Relaxed structures from a DFT study of Ge on Se's site in MoSe2 (P63/mmc)

They can include metastable forms and reference structures, such as a clean host or a free molecule. Learned potentials proposed many of the starting structures, and made any amorphous part.

A periodic cell (GeMo18Se35, charge -1, net moment 1 μB), relaxed in HSE06:
54
Lattice="9.916 0 0 4.958 8.5875 0 0 0 13.0926" pbc="T T T"
Se 1.658 0.948 1.661
Se 4.962 0.95 1.663
Se 8.267 0.949 1.661
Se 3.308 3.811 1.664
Se 6.614 3.811 1.664
Se 9.92 3.813 1.661
Se 4.961 6.673 1.664
Se 8.267 6.674 1.663
Se 11.573 6.674 1.663
Mo 3.305 1.899 3.302
Mo 6.612 1.899 3.301
Mo 9.917 1.9 3.296
Mo 4.958 4.761 3.301
Mo 8.264 4.76 3.3
Mo 11.568 4.761 3.301
Mo 6.61 7.625 3.301
Mo 9.917 7.625 3.3
Mo 13.222 7.625 3.301
Se 4.962 0.948 4.937
Se 1.649 0.952 4.941
Se 8.276 0.953 4.941
Se 3.308 3.81 4.938
Se 6.615 3.81 4.937
Se 9.92 3.804 4.941
Se 4.962 6.673 4.937
Se 8.268 6.674 4.935
Se 11.573 6.674 4.936
Se 3.291 1.896 8.15
Se 6.607 1.898 8.148
Se 13.216 7.625 8.149
Ge 9.91 1.899 8.182
Se 4.95 4.76 8.153
Se 8.251 4.759 8.155
Se 11.558 4.756 8.152
Se 6.601 7.619 8.154
Se 9.906 7.62 8.171
Mo 1.682 0.923 9.801
Mo 8.232 0.931 9.798
Mo 4.956 0.958 9.793
Mo 3.304 3.81 9.783
Mo 6.601 3.809 9.786
Mo 9.909 3.851 9.802
Mo 4.952 6.667 9.786
Mo 8.25 6.667 9.799
Mo 11.576 6.668 9.795
Se 3.309 1.908 11.431
Se 6.594 1.908 11.434
Se 9.911 1.899 11.388
Se 4.947 4.756 11.421
Se 8.235 4.761 11.434
Se 11.579 4.763 11.432
Se 6.594 7.603 11.435
Se 9.909 7.622 11.419
Se 13.22 7.608 11.434

A periodic cell (GeMo18Se35, charge -2), relaxed in HSE06:
54
Lattice="9.916 0 0 4.958 8.5875 0 0 0 13.0926" pbc="T T T"
Se 1.649 0.955 1.649
Se 4.96 0.952 1.647
Se 8.269 0.956 1.649
Se 3.304 3.812 1.646
Se 6.616 3.81 1.645
Se 9.919 3.81 1.647
Se 4.958 6.681 1.645
Se 8.262 6.675 1.648
Se 11.572 6.676 1.646
Mo 3.302 1.899 3.287
Mo 6.611 1.9 3.286
Mo 9.914 1.904 3.295
Mo 4.959 4.767 3.276
Mo 8.265 4.76 3.285
Mo 11.565 4.764 3.286
Mo 6.607 7.632 3.285
Mo 9.916 7.627 3.284
Mo 13.219 7.63 3.284
Se 4.96 0.947 4.927
Se 1.646 0.957 4.945
Se 8.272 0.955 4.947
Se 3.313 3.816 4.921
Se 6.608 3.815 4.922
Se 9.919 3.804 4.942
Se 4.958 6.674 4.922
Se 8.267 6.677 4.922
Se 11.569 6.678 4.925
Ge 9.916 1.903 8.019
Se 3.28 1.905 8.168
Se 6.637 1.908 8.164
Se 8.27 4.749 8.18
Se 11.556 4.746 8.171
Se 4.956 4.767 8.166
Se 6.597 7.644 8.178
Se 9.916 7.63 8.184
Se 13.236 7.649 8.167
Mo 1.653 0.956 9.817
Mo 4.967 0.964 9.806
Mo 8.279 0.961 9.814
Mo 3.316 3.82 9.8
Mo 6.603 3.82 9.802
Mo 9.92 3.815 9.819
Mo 4.96 6.667 9.804
Mo 8.263 6.678 9.812
Mo 11.582 6.679 9.807
Se 3.311 1.911 11.437
Se 6.611 1.913 11.441
Se 9.919 1.907 11.429
Se 4.954 4.763 11.444
Se 8.25 4.763 11.44
Se 11.579 4.768 11.438
Se 6.6 7.622 11.44
Se 9.92 7.632 11.432
Se 13.228 7.626 11.442

A periodic cell (GeMo18Se35, charge +2), relaxed in HSE06:
54
Lattice="9.916 0 0 4.958 8.5875 0 0 0 13.0926" pbc="T T T"
Se 1.662 0.948 1.701
Se 8.257 0.948 1.702
Se 4.959 0.954 1.715
Se 3.303 3.81 1.714
Se 6.609 3.809 1.712
Se 9.916 3.823 1.698
Se 4.956 6.673 1.714
Se 8.263 6.677 1.714
Se 11.57 6.677 1.714
Mo 9.914 1.905 3.325
Mo 8.26 4.759 3.35
Mo 3.298 1.898 3.357
Mo 6.611 1.898 3.356
Mo 4.952 4.759 3.355
Mo 11.56 4.762 3.354
Mo 6.603 7.63 3.351
Mo 9.913 7.628 3.351
Mo 13.217 7.632 3.356
Se 1.627 0.967 4.971
Se 4.962 0.952 4.977
Se 8.294 0.97 4.973
Se 3.304 3.813 4.974
Se 6.615 3.813 4.974
Se 9.916 3.791 4.97
Se 4.96 6.679 4.971
Se 8.265 6.676 4.969
Se 11.569 6.679 4.974
Ge 9.938 1.982 7.846
Se 3.252 1.88 8.108
Se 6.688 1.915 8.129
Se 4.959 4.781 8.116
Se 8.248 4.784 8.072
Se 11.545 4.769 8.086
Se 6.592 7.603 8.063
Se 9.91 7.637 8.092
Se 13.257 7.625 8.093
Mo 1.561 0.869 9.731
Mo 8.402 0.923 9.741
Mo 4.968 0.969 9.711
Mo 3.283 3.816 9.714
Mo 6.645 3.849 9.727
Mo 9.877 3.829 9.713
Mo 4.984 6.721 9.743
Mo 8.255 6.685 9.726
Mo 11.578 6.686 9.717
Se 3.273 1.888 11.335
Se 6.653 1.899 11.339
Se 9.929 1.92 11.394
Se 4.954 4.765 11.357
Se 8.256 4.779 11.39
Se 11.553 4.769 11.356
Se 6.626 7.631 11.41
Se 9.919 7.649 11.351
Se 13.205 7.636 11.377

A periodic cell (GeMo18Se35, net moment 2 μB), relaxed in HSE06:
54
Lattice="9.916 0 0 4.958 8.5875 0 0 0 13.0926" pbc="T T T"
Se 1.657 0.953 1.653
Se 4.96 0.955 1.657
Se 8.263 0.953 1.655
Se 3.307 3.817 1.657
Se 6.612 3.816 1.657
Se 9.918 3.819 1.653
Se 4.959 6.678 1.657
Se 8.264 6.679 1.657
Se 11.571 6.68 1.657
Mo 3.302 1.904 3.294
Mo 6.609 1.904 3.295
Mo 9.914 1.905 3.285
Mo 4.955 4.766 3.294
Mo 8.261 4.765 3.293
Mo 11.566 4.766 3.293
Mo 6.607 7.63 3.293
Mo 9.913 7.629 3.292
Mo 13.22 7.63 3.295
Se 1.646 0.958 4.928
Se 4.959 0.953 4.927
Se 8.275 0.96 4.929
Se 3.307 3.816 4.928
Se 6.613 3.816 4.928
Se 9.918 3.807 4.928
Se 4.96 6.679 4.928
Se 8.265 6.678 4.927
Se 11.57 6.679 4.927
Se 3.3 1.919 8.129
Se 6.6 1.902 8.12
Ge 9.86 1.86 8.07
Se 4.961 4.771 8.147
Se 8.278 4.754 8.144
Se 11.574 4.753 8.131
Se 9.911 7.627 8.148
Se 13.211 7.627 8.121
Se 6.608 7.653 8.142
Mo 8.242 0.948 9.77
Mo 1.692 0.985 9.79
Mo 4.96 0.965 9.775
Mo 3.302 3.811 9.774
Mo 6.621 3.797 9.766
Mo 9.956 3.837 9.796
Mo 4.949 6.697 9.763
Mo 8.263 6.678 9.777
Mo 11.58 6.672 9.775
Se 3.322 1.915 11.431
Se 6.601 1.913 11.42
Se 9.915 1.905 11.386
Se 4.968 4.776 11.39
Se 8.264 4.766 11.416
Se 11.585 4.777 11.434
Se 6.607 7.636 11.412
Se 9.913 7.628 11.403
Se 13.224 7.622 11.417

A periodic cell (GeMo18Se35, charge +1, net moment 1 μB), relaxed in HSE06:
54
Lattice="9.916 0 0 4.958 8.5875 0 0 0 13.0926" pbc="T T T"
Se 1.66 0.948 1.684
Se 8.258 0.948 1.684
Se 4.958 0.955 1.694
Se 3.304 3.812 1.696
Se 6.61 3.813 1.695
Se 9.917 3.823 1.683
Se 4.957 6.674 1.696
Se 8.262 6.676 1.695
Se 11.57 6.676 1.694
Mo 3.299 1.9 3.336
Mo 6.612 1.899 3.334
Mo 9.913 1.904 3.307
Mo 4.953 4.761 3.337
Mo 8.262 4.76 3.332
Mo 11.561 4.762 3.335
Mo 6.604 7.63 3.332
Mo 9.912 7.629 3.33
Mo 13.217 7.632 3.334
Se 1.63 0.966 4.961
Se 4.961 0.953 4.959
Se 8.29 0.967 4.961
Se 3.303 3.813 4.961
Se 6.616 3.812 4.961
Se 9.917 3.79 4.963
Se 4.958 6.68 4.959
Se 8.264 6.677 4.956
Se 11.569 6.678 4.958
Se 3.294 1.897 8.108
Se 6.627 1.904 8.113
Ge 9.932 1.968 8.102
Se 4.96 4.779 8.107
Se 8.241 4.797 8.089
Se 11.574 4.791 8.092
Se 6.607 7.602 8.085
Se 9.911 7.634 8.114
Se 13.231 7.614 8.094
Mo 1.655 0.888 9.737
Mo 8.285 0.905 9.736
Mo 4.964 0.97 9.733
Mo 3.302 3.826 9.727
Mo 6.623 3.832 9.729
Mo 9.911 3.871 9.716
Mo 4.967 6.696 9.741
Mo 8.258 6.683 9.746
Mo 11.584 6.683 9.738
Se 9.922 1.913 11.333
Se 3.298 1.905 11.369
Se 6.625 1.907 11.369
Se 4.958 4.765 11.371
Se 8.246 4.773 11.389
Se 11.576 4.774 11.378
Se 6.613 7.612 11.41
Se 9.917 7.639 11.371
Se 13.222 7.62 11.397

A periodic cell (GeMo18Se35, charge +1, net moment 3 μB), relaxed in DD-RSH-CAM:
54
Lattice="9.916 0 0 4.958 8.5875 0 0 0 13.0926" pbc="T T T"
Se 1.657 0.952 1.666
Se 4.958 0.953 1.673
Se 8.261 0.952 1.667
Se 3.304 3.815 1.672
Se 6.611 3.814 1.671
Se 9.917 3.819 1.666
Se 4.958 6.677 1.671
Se 8.264 6.678 1.673
Se 11.569 6.678 1.673
Mo 3.301 1.904 3.313
Mo 6.61 1.904 3.311
Mo 9.915 1.905 3.297
Mo 4.955 4.766 3.31
Mo 8.261 4.764 3.309
Mo 11.566 4.765 3.312
Mo 6.606 7.63 3.309
Mo 9.914 7.629 3.311
Mo 13.219 7.63 3.31
Se 1.639 0.96 4.939
Se 4.96 0.954 4.942
Se 8.278 0.961 4.939
Se 3.307 3.817 4.94
Se 6.611 3.816 4.939
Se 9.916 3.8 4.938
Se 4.959 6.678 4.939
Se 8.264 6.678 4.939
Se 11.57 6.679 4.941
Ge 9.906 1.9 7.856
Se 3.278 1.904 8.129
Se 6.636 1.909 8.126
Se 11.553 4.746 8.129
Se 4.962 4.771 8.144
Se 8.273 4.752 8.125
Se 6.601 7.647 8.125
Se 9.912 7.628 8.13
Se 13.236 7.65 8.126
Mo 1.627 0.963 9.786
Mo 4.962 0.962 9.756
Mo 8.307 0.978 9.775
Mo 3.289 3.808 9.761
Mo 6.64 3.808 9.761
Mo 9.912 3.792 9.788
Mo 4.965 6.707 9.761
Mo 8.26 6.677 9.765
Mo 11.578 6.677 9.757
Se 3.307 1.902 11.407
Se 6.616 1.9 11.404
Se 9.917 1.907 11.431
Se 4.965 4.775 11.384
Se 8.268 4.772 11.42
Se 11.566 4.772 11.41
Se 6.615 7.636 11.418
Se 9.918 7.632 11.388
Se 13.218 7.64 11.404

A periodic cell (GeMo18Se35), relaxed in DD-RSH-CAM:
54
Lattice="9.916 0 0 4.958 8.5875 0 0 0 13.0926" pbc="T T T"
Se 1.659 0.951 1.687
Se 4.959 0.956 1.694
Se 8.259 0.951 1.687
Se 3.305 3.816 1.697
Se 6.609 3.816 1.696
Se 9.917 3.823 1.686
Se 4.957 6.676 1.696
Se 8.263 6.679 1.694
Se 11.57 6.679 1.694
Mo 3.299 1.902 3.335
Mo 6.61 1.902 3.334
Mo 9.913 1.905 3.312
Mo 4.952 4.764 3.339
Mo 8.261 4.763 3.333
Mo 11.562 4.765 3.335
Mo 6.604 7.631 3.333
Mo 9.912 7.63 3.331
Mo 13.218 7.632 3.334
Se 1.636 0.964 4.968
Se 4.96 0.955 4.964
Se 8.284 0.965 4.968
Se 3.302 3.814 4.968
Se 6.615 3.813 4.967
Se 9.916 3.798 4.969
Se 4.958 6.682 4.967
Se 8.264 6.679 4.963
Se 11.57 6.679 4.965
Se 3.317 1.908 8.116
Se 6.597 1.908 8.114
Se 4.96 4.772 8.125
Se 8.246 4.787 8.116
Se 11.576 4.781 8.116
Se 6.617 7.611 8.114
Se 9.912 7.63 8.145
Se 13.215 7.62 8.113
Ge 9.922 1.912 8.277
Mo 1.728 0.91 9.757
Mo 8.207 0.922 9.753
Mo 4.965 0.977 9.764
Mo 3.31 3.819 9.751
Mo 6.615 3.817 9.754
Mo 9.917 3.906 9.757
Mo 4.962 6.685 9.753
Mo 8.253 6.675 9.771
Mo 11.593 6.676 9.765
Se 9.92 1.91 11.315
Se 3.32 1.919 11.408
Se 6.601 1.92 11.41
Se 4.957 4.768 11.389
Se 8.242 4.777 11.413
Se 11.589 4.776 11.408
Se 6.605 7.609 11.413
Se 9.916 7.631 11.39
Se 13.229 7.616 11.41

A periodic cell (GeMo18Se35, charge -1, net moment 1 μB), relaxed in DD-RSH-CAM:
54
Lattice="9.916 0 0 4.958 8.5875 0 0 0 13.0926" pbc="T T T"
Se 1.658 0.949 1.663
Se 8.267 0.949 1.663
Se 4.962 0.95 1.665
Se 3.308 3.811 1.667
Se 6.615 3.81 1.666
Se 9.921 3.813 1.662
Se 4.961 6.674 1.667
Se 8.266 6.674 1.666
Se 11.574 6.674 1.665
Mo 3.304 1.897 3.306
Mo 6.613 1.897 3.306
Mo 9.917 1.9 3.299
Mo 4.958 4.761 3.305
Mo 8.265 4.759 3.304
Mo 11.567 4.761 3.306
Mo 6.61 7.627 3.305
Mo 9.917 7.625 3.304
Mo 13.221 7.627 3.306
Se 4.963 0.948 4.942
Se 1.647 0.955 4.949
Se 3.309 3.81 4.942
Se 6.616 3.81 4.941
Se 9.92 3.8 4.949
Se 4.962 6.674 4.941
Se 8.268 6.674 4.94
Se 11.572 6.675 4.942
Se 8.279 0.955 4.95
Se 3.289 1.896 8.148
Se 6.608 1.898 8.146
Se 4.949 4.76 8.15
Se 13.216 7.625 8.146
Ge 9.911 1.899 8.151
Se 8.25 4.757 8.155
Se 11.557 4.753 8.15
Se 6.599 7.618 8.153
Se 9.905 7.62 8.169
Mo 1.677 0.926 9.793
Mo 8.242 0.937 9.787
Mo 4.958 0.959 9.791
Mo 3.306 3.811 9.781
Mo 6.599 3.81 9.784
Mo 9.909 3.845 9.794
Mo 4.951 6.665 9.783
Mo 8.249 6.667 9.797
Mo 11.577 6.669 9.792
Se 3.307 1.906 11.427
Se 6.599 1.906 11.429
Se 9.912 1.899 11.384
Se 4.946 4.756 11.423
Se 8.237 4.759 11.431
Se 11.575 4.762 11.428
Se 6.593 7.606 11.431
Se 9.909 7.622 11.419
Se 13.22 7.614 11.428

A periodic cell (GeMo18Se35, charge -2), relaxed in DD-RSH-CAM:
54
Lattice="9.916 0 0 4.958 8.5875 0 0 0 13.0926" pbc="T T T"
Se 1.649 0.956 1.648
Se 4.96 0.953 1.646
Se 8.27 0.956 1.648
Se 3.304 3.812 1.646
Se 6.616 3.81 1.644
Se 9.919 3.81 1.647
Se 4.959 6.682 1.644
Se 8.262 6.675 1.647
Se 11.572 6.676 1.645
Mo 3.302 1.899 3.287
Mo 6.611 1.9 3.286
Mo 9.914 1.904 3.295
Mo 4.959 4.767 3.276
Mo 8.264 4.76 3.285
Mo 11.565 4.764 3.286
Mo 6.607 7.632 3.285
Mo 9.915 7.627 3.284
Mo 13.219 7.63 3.284
Se 4.96 0.947 4.927
Se 1.647 0.957 4.945
Se 8.272 0.955 4.947
Se 3.313 3.816 4.921
Se 6.608 3.815 4.922
Se 9.919 3.804 4.942
Se 4.958 6.674 4.923
Se 8.268 6.677 4.923
Se 11.569 6.678 4.926
Ge 9.916 1.903 8.019
Se 3.28 1.905 8.167
Se 6.637 1.908 8.163
Se 8.27 4.749 8.179
Se 11.556 4.746 8.17
Se 4.956 4.766 8.165
Se 6.597 7.644 8.178
Se 9.916 7.63 8.183
Se 13.236 7.649 8.166
Mo 1.653 0.956 9.817
Mo 4.967 0.964 9.806
Mo 8.279 0.962 9.814
Mo 3.316 3.82 9.8
Mo 6.603 3.82 9.802
Mo 9.92 3.815 9.819
Mo 4.96 6.667 9.804
Mo 8.263 6.678 9.812
Mo 11.582 6.679 9.807
Se 3.311 1.911 11.438
Se 6.611 1.913 11.441
Se 9.919 1.907 11.43
Se 4.954 4.763 11.444
Se 8.25 4.763 11.44
Se 11.579 4.768 11.439
Se 6.6 7.622 11.441
Se 9.92 7.632 11.433
Se 13.228 7.625 11.443

A periodic cell (GeMo18Se35, charge +2), relaxed in DD-RSH-CAM:
54
Lattice="9.916 0 0 4.958 8.5875 0 0 0 13.0926" pbc="T T T"
Se 1.66 0.949 1.682
Se 8.259 0.949 1.684
Se 4.958 0.955 1.693
Se 3.303 3.811 1.694
Se 6.609 3.81 1.692
Se 9.916 3.822 1.68
Se 4.956 6.674 1.693
Se 8.262 6.678 1.692
Se 11.57 6.677 1.693
Mo 3.299 1.899 3.337
Mo 6.61 1.898 3.336
Mo 9.914 1.904 3.309
Mo 4.953 4.76 3.335
Mo 8.259 4.761 3.329
Mo 11.56 4.762 3.334
Mo 6.602 7.629 3.331
Mo 9.912 7.628 3.33
Mo 13.216 7.631 3.335
Se 1.632 0.965 4.952
Se 4.961 0.952 4.958
Se 8.29 0.967 4.955
Se 3.305 3.815 4.954
Se 6.616 3.813 4.954
Se 9.916 3.795 4.951
Se 4.96 6.679 4.952
Se 8.265 6.678 4.951
Se 11.569 6.679 4.955
Ge 9.939 1.961 7.866
Se 3.255 1.879 8.126
Se 6.68 1.92 8.146
Se 4.957 4.775 8.13
Se 8.248 4.778 8.086
Se 11.54 4.759 8.109
Se 6.597 7.607 8.078
Se 9.913 7.634 8.11
Se 13.259 7.635 8.119
Mo 4.968 0.966 9.734
Mo 3.285 3.812 9.733
Mo 9.86 3.823 9.74
Mo 6.646 3.85 9.746
Mo 8.256 6.682 9.743
Mo 11.577 6.684 9.737
Mo 1.567 0.872 9.751
Mo 8.4 0.955 9.761
Mo 4.992 6.714 9.758
Se 3.278 1.889 11.358
Se 6.644 1.902 11.362
Se 9.93 1.921 11.422
Se 4.952 4.766 11.376
Se 8.254 4.781 11.417
Se 11.552 4.766 11.374
Se 6.624 7.628 11.429
Se 9.92 7.644 11.372
Se 13.211 7.639 11.387

A periodic cell (GeMo18Se35), relaxed in DD-RSH-CAM:
54
Lattice="9.916 0 0 4.958 8.5875 0 0 0 13.0926" pbc="T T T"
Se 1.657 0.953 1.653
Se 4.96 0.955 1.657
Se 8.263 0.953 1.654
Se 3.307 3.817 1.657
Se 6.612 3.816 1.657
Se 9.918 3.819 1.652
Se 4.959 6.679 1.657
Se 8.264 6.679 1.656
Se 11.571 6.68 1.657
Mo 3.302 1.904 3.295
Mo 6.609 1.904 3.296
Mo 9.914 1.905 3.285
Mo 4.955 4.766 3.295
Mo 8.261 4.764 3.293
Mo 11.565 4.766 3.294
Mo 6.607 7.63 3.293
Mo 9.913 7.629 3.293
Mo 13.219 7.63 3.295
Se 1.646 0.959 4.93
Se 4.959 0.954 4.928
Se 8.277 0.96 4.931
Se 3.307 3.816 4.929
Se 6.613 3.816 4.93
Se 9.918 3.806 4.929
Se 4.961 6.679 4.929
Se 8.265 6.679 4.928
Se 11.57 6.679 4.928
Se 3.298 1.918 8.128
Se 6.601 1.902 8.118
Ge 9.861 1.861 8.055
Se 4.961 4.771 8.147
Se 8.278 4.754 8.143
Se 11.573 4.753 8.13
Se 9.91 7.626 8.148
Se 13.211 7.628 8.12
Se 6.608 7.653 8.141
Mo 8.245 0.949 9.77
Mo 1.69 0.984 9.791
Mo 4.96 0.966 9.775
Mo 3.301 3.811 9.774
Mo 6.622 3.797 9.765
Mo 9.955 3.835 9.797
Mo 4.949 6.698 9.763
Mo 8.263 6.679 9.778
Mo 11.581 6.673 9.775
Se 3.322 1.915 11.432
Se 6.602 1.912 11.421
Se 9.914 1.905 11.386
Se 4.968 4.776 11.39
Se 8.264 4.766 11.418
Se 11.585 4.777 11.434
Se 6.607 7.636 11.414
Se 9.913 7.628 11.403
Se 13.224 7.622 11.418

A periodic cell (GeMo18Se35, charge +1, net moment 1 μB), relaxed in DD-RSH-CAM:
54
Lattice="9.916 0 0 4.958 8.5875 0 0 0 13.0926" pbc="T T T"
Se 1.659 0.949 1.672
Se 8.259 0.949 1.672
Se 4.959 0.955 1.681
Se 3.303 3.813 1.683
Se 6.61 3.812 1.682
Se 9.916 3.822 1.671
Se 4.957 6.674 1.682
Se 8.263 6.677 1.681
Se 11.57 6.677 1.681
Mo 3.298 1.9 3.324
Mo 6.611 1.899 3.323
Mo 9.913 1.904 3.297
Mo 4.952 4.761 3.325
Mo 8.261 4.76 3.32
Mo 11.56 4.763 3.323
Mo 6.604 7.63 3.32
Mo 9.912 7.629 3.318
Mo 13.217 7.631 3.323
Se 1.631 0.965 4.95
Se 4.96 0.954 4.949
Se 3.303 3.814 4.949
Se 6.615 3.813 4.949
Se 4.959 6.68 4.947
Se 8.264 6.678 4.945
Se 11.57 6.678 4.948
Se 8.289 0.967 4.951
Se 9.916 3.793 4.951
Se 3.29 1.895 8.121
Se 6.634 1.908 8.128
Ge 9.944 1.957 8.06
Se 4.959 4.774 8.119
Se 8.243 4.79 8.102
Se 11.564 4.78 8.109
Se 6.606 7.604 8.099
Se 9.915 7.635 8.122
Se 13.236 7.623 8.113
Mo 1.64 0.894 9.748
Mo 4.965 0.969 9.747
Mo 3.302 3.823 9.739
Mo 6.624 3.834 9.745
Mo 9.896 3.855 9.734
Mo 11.583 6.684 9.75
Mo 8.3 0.927 9.755
Mo 4.972 6.691 9.753
Mo 8.264 6.685 9.758
Se 3.296 1.905 11.379
Se 6.623 1.909 11.385
Se 9.923 1.914 11.363
Se 4.955 4.764 11.386
Se 8.246 4.776 11.406
Se 11.571 4.77 11.387
Se 6.613 7.612 11.419
Se 9.92 7.64 11.385
Se 13.224 7.623 11.405
